Crystal record: ZnBiAlSeTe3 (P1)

ZnBiAlSeTe3 was built from ZnInAlSeTe3 (P1) by replacing In by Bi.

PBEsol: plane-wave DFT (VASP), gave the structure
HSE06: hybrid DFT (VASP), at the PBEsol geometry
r2SCAN: meta-GGA DFT (VASP), at the PBEsol geometry

Computing times, on virtual CPUs of a shared AMD EPYC server
Method | k-points | One run
PBEsol (VASP) | 7×7×6 | 2.4 min on 6 CPUs
r2SCAN (VASP) | 7×7×6 | 5.6 min on 8 CPUs
r2SCANh (VASP) | 3×3×2 | 4.4 min on 8 CPUs
HSE06 (VASP) | 4×4×3 | 18 min on 16 CPUs
One run is the wall time to compute the 7-atom cell from scratch, at fixed geometry with those k-points, plus any analysis of its bands, orbitals and charges, which differs between methods. Semilocal runs correct the energies, forces and stresses of r2SCANh (VASP) for a coarse k-mesh, and a single run's time leaves them out.

The cell's proportions changed by 41% as it relaxed. Spin-orbit coupling is left out of the properties listed below, though the crystal holds Bi and Te.

The crystal is triclinic, P1 (No. 1), with a = 5.037 Å, b = 6.448 Å, c = 7.276 Å, α = 73.9°, β = 69.8°, γ = 88.8°. Its sites are Al (0.495, 0.543, 0.996); Zn (0.014, 0.976, 0.002); Se (0.338, 0.807, 0.766); Bi (0.631, 0.247, 0.506); Te (0.915, 0.354, 0.769), (0.191, 0.168, 0.233), (0.583, 0.703, 0.264). Al has 1 Se at 2.37 and 3 Te at 2.61 to 2.70 Å; Zn has 1 Se at 2.41 and 3 Te at 2.62 to 2.72 Å; Bi has 1 Se at 3.01 and 3 Te at 2.97 to 3.03 Å.

Method | Band gap (eV) | Formation energy (eV/atom) | Volume per atom (Å³) | Harmonic-mean electron mass (m_e)
PBEsol | 0.51 | −0.314 | 30.33 | 0.281
HSE06 | 1.00 | n/a | n/a | n/a
r2SCAN | 0.77 | n/a | n/a | 0.298

In PBEsol the gap is indirect; the conduction edge is mainly Bi p and Te p. AK13 in the program VASP disagrees on the harmonic-mean electron mass, giving 0.406 m_e. The machine-learned potential MACE-MPA-0 has no result, as it relaxes the crystal to another structure.